Relaxed structures: Mg4Ni3

Films of Mg4Ni3 were cut with (001) or (110) faces. Each has the bulk's composition, and bare surfaces. The in-plane lattice was held at the bulk's, and all atoms relaxed.

The (001) surface of Mg4Ni3 (C2/m), 10.7 Å film, relaxed in r2SCAN (VASP):
14
Lattice="5.3422 -0.0146 0 -1.6615 3.8865 0 0 0 22.2738" pbc="T T F"
Mg 1.452 0.621 6.604
Mg 4.054 1.733 7.101
Ni 1.369 2.884 7.924
Ni 3.557 3.819 8.426
Mg 2.277 0.974 9.497
Mg -0.383 2.135 9.864
Ni 2.523 3.377 10.439
Ni 3.437 1.469 11.834
Mg 1.001 2.726 12.41
Mg 0.002 0.001 12.777
Ni 2.402 1.027 13.848
Ni -0.752 1.977 14.35
Mg 1.906 3.113 15.173
Mg 0.827 0.354 15.67

The (001) surface of Mg4Ni3 (C2/m), 10.7 Å film, relaxed in PBEsol (VASP):
14
Lattice="5.3534 0.0001 0 -1.6544 3.8698 0 0 0 22.2738" pbc="T T F"
Mg 1.48 0.633 6.614
Mg 4.073 1.741 7.105
Ni 1.42 2.896 7.967
Ni 3.602 3.828 8.429
Mg 2.264 0.968 9.533
Mg -0.394 2.12 9.874
Ni 2.541 3.375 10.427
Ni 3.444 1.472 11.847
Mg 1.026 2.727 12.4
Mg 0.022 0.01 12.741
Ni 2.384 1.019 13.845
Ni -0.788 1.952 14.307
Mg 1.913 3.106 15.169
Mg 0.806 0.345 15.659

The (110) surface of Mg4Ni3 (C2/m), 11.4 Å film, relaxed in r2SCAN (VASP):
21
Lattice="5.8986 -0.0045 0 -2.0573 4.9301 0 0 0 24.2194" pbc="T T F"
Mg 5.576 0.64 7.066
Mg 0.499 3.503 7.285
Ni 2.296 1.307 7.634
Ni 3.698 3.089 8.151
Ni -0.912 4.887 9.108
Mg 1.938 4.907 9.27
Mg 2.297 2.093 10.09
Mg -0.596 2.513 10.145
Ni 0.481 4.551 11.318
Mg 3.84 4.747 11.434
Ni 3.844 1.356 12.11
Mg 1.791 2.895 12.785
Ni -0.749 3.095 12.901
Mg 2.386 0.203 14.074
Mg 5.391 0.619 14.129
Mg 3.693 2.734 14.949
Ni 0.645 2.759 15.112
Ni 1.933 4.553 16.068
Ni -0.507 1.409 16.586
Mg -0.767 4.143 16.935
Mg 2.112 2.071 17.153

The (110) surface of Mg4Ni3 (C2/m), 11.4 Å film, relaxed in PBEsol (VASP):
21
Lattice="5.8892 -0.0001 0 -2.0503 4.9452 0 0 0 24.2194" pbc="T T F"
Mg 5.589 0.658 7.08
Mg 0.5 3.525 7.281
Ni 2.308 1.314 7.644
Ni 3.694 3.117 8.162
Ni -0.894 4.891 9.124
Mg 1.943 4.917 9.274
Mg 2.288 2.09 10.089
Mg -0.601 2.519 10.163
Ni 0.479 4.566 11.317
Mg 3.833 4.771 11.443
Ni 3.839 1.363 12.11
Mg 1.794 2.9 12.776
Ni -0.741 3.106 12.902
Mg 2.39 0.207 14.056
Mg 5.39 0.636 14.13
Mg 3.685 2.755 14.945
Ni 0.632 2.781 15.095
Ni 1.933 4.554 16.057
Ni -0.519 1.413 16.575
Mg -0.762 4.147 16.938
Mg 2.089 2.069 17.139
